Relaxed structures: Bi2Sb2S3Se3

In Bi2Sb2S3Se3, a fraction x of the Se atoms was replaced by Te. Every composition used one cell of 20 atoms with 6 of these sites, and the atoms and the lattice relaxed.

Bi2Sb2S3Se3 (P1), relaxed in PBE+D3(BJ) (VASP):
20
Lattice="4.0107 0.0001 -0.0001 0.0001 6.955 0.0011 -0.0004 -2.3153 18.5646" pbc="T T T"
Se 0 -0.001 0.034
Se 2.006 3.476 0.034
Sb 2.006 1.155 1.898
Sb 0 4.632 1.898
S 0 2.319 3.269
S 2.006 5.796 3.27
Se 0 0.004 5.791
Se 2.005 3.481 5.791
Bi 2.005 1.168 7.438
Bi 0 4.646 7.438
Se 2.005 -1.159 9.425
Se 0 2.318 9.426
Sb -0.001 -0.003 11.292
Sb 2.005 3.475 11.292
S 2.005 1.158 12.646
S 0 4.636 12.647
S 2.005 -1.156 15.15
S 0 2.322 15.15
Bi 0 0.007 16.6
Bi 2.005 3.485 16.601

Bi2Sb2S3Te3 (Cm), relaxed in PBE+D3(BJ) (VASP):
{"group": "Cm", "cell": {"a": 7.164, "b": 4.134, "c": 19.243, "beta": 97.17}, "sites": [["Bi", "2a", 0.2953, 0, 0.8836], ["Bi", "2a", 0.301, 0.5, 0.4017], ["S", "2a", 0.1041, 0.5, 0.8121], ["S", "2a", 0.3922, 0, 0.1722], ["S", "2a", 0.3954, 0.5, 0.6874], ["Sb", "2a", 0.2009, 0.5, 0.1033], ["Sb", "2a", 0.2055, 0, 0.6207], ["Te", "2a", 0.0001, 0, 0.9985], ["Te", "2a", 0.0045, 0.5, 0.5159], ["Te", "2a", 0.1011, 0, 0.3046]]}
